Relaxed structures: ErCuSi

One point defect at a time was put into ErCuSi: Si-on-Cu antisite; Er vacancy. The perfect cell has 24 atoms. Its lattice was held, and the atoms relaxed.

A neutral Si-on-Cu antisite in ErCuSi (P63/mmc), 24-atom cell, spin-polarized, relaxed in PBEsol:
{"group": "P-6m2", "cell": {"a": 8.186, "c": 7.375}, "sites": [["Cu", "1e", "2/3", "1/3", 0], ["Cu", "3j", 0.1669, 0.3338, 0], ["Cu", "3k", 0.5012, 0.0024, 0.5], ["Er", "2h", "1/3", "2/3", 0.2467], ["Er", "6n", 0.3335, 0.1668, 0.2463], ["Si", "1a", 0, 0, 0], ["Si", "1b", 0, 0, 0.5], ["Si", "1f", "2/3", "1/3", 0.5], ["Si", "3j", 0.0007, 0.5003, 0], ["Si", "3k", 0.1687, 0.3374, 0.5]]}
